Relaxed structures: Rh2Pd7

Films of Rh2Pd7 with (10-10) faces were cut to different thicknesses. Each has the bulk's composition, and bare surfaces. Indices refer to the conventional cell of the ordered crystal (P-31m). On the cubic axes of the simpler crystal in which Rh and Pd aren't told apart, (10-10) is of the type {110}. The in-plane lattice was held at the bulk's, and all atoms relaxed.

The (10-10) surface of Rh2Pd7 (P-31m), 4.1 Å film, relaxed in r2SCAN:
9
Lattice="4.7529 0 0 0 6.7308 0 0 0 15.7305" pbc="T T F"
Pd 1.541 2.231 6.534
Pd 3.212 4.5 6.534
Rh 0 0 6.676
Pd 2.376 0 7.865
Pd 3.928 2.252 7.865
Pd 0.825 4.479 7.865
Rh 0 0 9.055
Pd 1.541 2.231 9.197
Pd 3.212 4.5 9.197

The (10-10) surface of Rh2Pd7 (P-31m), 4.1 Å film, relaxed in PBEsol:
9
Lattice="4.7189 0 0 0 6.6764 0 0 0 15.7305" pbc="T T F"
Pd 1.537 2.211 6.544
Pd 3.182 4.465 6.544
Rh 0 0 6.676
Pd 2.359 0 7.865
Pd 3.904 2.237 7.865
Pd 0.814 4.439 7.865
Rh 0 0 9.054
Pd 1.537 2.211 9.187
Pd 3.182 4.465 9.187

The (10-10) surface of Rh2Pd7 (P-31m), 8.2 Å film, relaxed in r2SCAN:
18
Lattice="4.7529 0 0 0 6.7308 0 0 0 19.8171" pbc="T T F"
Pd 1.552 2.212 6.498
Pd 3.201 4.519 6.498
Rh 0 0 6.725
Pd 3.937 2.254 7.784
Pd 0.816 4.477 7.784
Pd 2.376 0 7.86
Rh 0 0 9.22
Pd 1.566 2.234 9.223
Pd 3.187 4.497 9.223
Rh 2.376 0 10.597
Pd 3.942 2.234 10.594
Pd 0.811 4.497 10.594
Pd 0 0 11.957
Pd 1.561 2.254 12.033
Pd 3.192 4.477 12.033
Rh 2.376 0 13.092
Pd 3.929 2.212 13.319
Pd 0.824 4.519 13.319

The (10-10) surface of Rh2Pd7 (P-31m), 8.2 Å film, relaxed in PBEsol:
18
Lattice="4.7189 0 0 0 6.6764 0 0 0 19.8171" pbc="T T F"
Pd 1.544 2.198 6.529
Pd 3.175 4.478 6.529
Rh 0 0 6.727
Pd 3.913 2.234 7.806
Pd 0.806 4.443 7.806
Pd 2.359 0 7.869
Rh 0 0 9.228
Pd 1.558 2.215 9.232
Pd 3.161 4.461 9.232
Rh 2.359 0 10.589
Pd 3.917 2.215 10.585
Pd 0.802 4.461 10.585
Pd 0 0 11.948
Pd 1.553 2.234 12.011
Pd 3.166 4.443 12.011
Rh 2.359 0 13.09
Pd 3.903 2.198 13.288
Pd 0.816 4.478 13.288

The (10-10) surface of Rh2Pd7 (P-31m), 12.3 Å film, relaxed in r2SCAN:
27
Lattice="4.7529 0 0 0 6.7308 0 0 0 23.9038" pbc="T T F"
Pd 1.557 2.204 6.476
Pd 3.196 4.527 6.476
Rh 0 0 6.718
Pd 3.937 2.255 7.751
Pd 0.815 4.475 7.751
Pd 2.376 0 7.858
Rh 0 0 9.226
Pd 1.568 2.229 9.198
Pd 3.185 4.502 9.198
Rh 2.376 0 10.625
Pd 3.949 2.232 10.565
Pd 0.804 4.499 10.565
Pd 0 0 11.952
Pd 1.574 2.241 11.952
Pd 3.179 4.49 11.952
Rh 2.376 0 13.278
Pd 3.949 2.232 13.339
Pd 0.804 4.499 13.339
Rh 0 0 14.677
Pd 1.568 2.229 14.706
Pd 3.185 4.502 14.706
Pd 2.376 0 16.046
Pd 3.937 2.255 16.152
Pd 0.815 4.475 16.152
Rh 0 0 17.186
Pd 1.557 2.204 17.427
Pd 3.196 4.527 17.427

The (10-10) surface of Rh2Pd7 (P-31m), 12.3 Å film, relaxed in PBEsol:
27
Lattice="4.7189 0 0 0 6.6764 0 0 0 23.9038" pbc="T T F"
Pd 1.548 2.192 6.524
Pd 3.171 4.485 6.524
Rh 0 0 6.731
Pd 3.913 2.234 7.793
Pd 0.805 4.442 7.793
Pd 2.359 0 7.877
Rh 0 0 9.246
Pd 1.56 2.21 9.223
Pd 3.159 4.466 9.223
Rh 2.359 0 10.627
Pd 3.922 2.214 10.576
Pd 0.797 4.462 10.576
Pd 0 0 11.952
Pd 1.565 2.222 11.952
Pd 3.154 4.454 11.952
Rh 2.359 0 13.277
Pd 3.922 2.214 13.328
Pd 0.797 4.462 13.328
Rh 0 0 14.658
Pd 1.56 2.21 14.681
Pd 3.159 4.466 14.681
Pd 2.359 0 16.027
Pd 3.913 2.234 16.111
Pd 0.805 4.442 16.111
Rh 0 0 17.173
Pd 1.548 2.192 17.379
Pd 3.171 4.485 17.379

The (10-10) surface of Rh2Pd7 (P-31m), 16.3 Å film, relaxed in r2SCAN:
36
Lattice="4.7529 0 0 0 6.7308 0 0 0 27.9904" pbc="T T F"
Pd 1.557 2.202 6.46
Pd 3.196 4.529 6.46
Rh 0 0 6.709
Pd 3.938 2.256 7.736
Pd 0.815 4.475 7.736
Pd 2.376 0 7.84
Rh 0 0 9.221
Pd 1.569 2.229 9.18
Pd 3.184 4.502 9.18
Pd 3.951 2.232 10.547
Pd 0.802 4.499 10.547
Rh 2.376 0 10.603
Pd 0 0 11.947
Pd 1.578 2.236 11.928
Pd 3.175 4.494 11.928
Rh 2.376 0 13.294
Pd 3.951 2.228 13.313
Pd 0.802 4.502 13.313
Rh 0 0 14.696
Pd 1.575 2.228 14.677
Pd 3.178 4.502 14.677
Pd 2.376 0 16.044
Pd 3.954 2.236 16.063
Pd 0.799 4.494 16.063
Rh 0 0 17.388
Pd 1.574 2.232 17.444
Pd 3.179 4.499 17.444
Rh 2.376 0 18.769
Pd 3.946 2.229 18.811
Pd 0.807 4.502 18.811
Pd 0 0 20.15
Pd 1.561 2.256 20.255
Pd 3.192 4.475 20.255
Rh 2.376 0 21.281
Pd 3.934 2.202 21.53
Pd 0.819 4.529 21.53

The (10-10) surface of Rh2Pd7 (P-31m), 16.3 Å film, relaxed in PBEsol:
36
Lattice="4.7189 0 0 0 6.6764 0 0 0 27.9904" pbc="T T F"
Pd 1.548 2.19 6.524
Pd 3.171 4.486 6.524
Rh 0 0 6.737
Pd 3.914 2.235 7.793
Pd 0.805 4.441 7.793
Pd 2.359 0 7.875
Pd 1.561 2.211 9.22
Pd 3.158 4.466 9.22
Rh 0 0 9.252
Rh 2.359 0 10.619
Pd 3.924 2.214 10.574
Pd 0.795 4.463 10.574
Pd 1.569 2.218 11.945
Pd 3.15 4.458 11.945
Pd 0 0 11.957
Rh 2.359 0 13.303
Pd 3.925 2.211 13.318
Pd 0.794 4.466 13.318
Rh 0 0 14.687
Pd 1.565 2.211 14.672
Pd 3.154 4.466 14.672
Pd 2.359 0 16.033
Pd 3.928 2.218 16.045
Pd 0.79 4.458 16.045
Rh 0 0 17.371
Pd 1.565 2.214 17.416
Pd 3.154 4.463 17.416
Rh 2.359 0 18.738
Pd 3.92 2.211 18.77
Pd 0.798 4.466 18.77
Pd 0 0 20.116
Pd 1.554 2.235 20.198
Pd 3.165 4.441 20.198
Rh 2.359 0 21.254
Pd 3.908 2.19 21.467
Pd 0.811 4.486 21.467
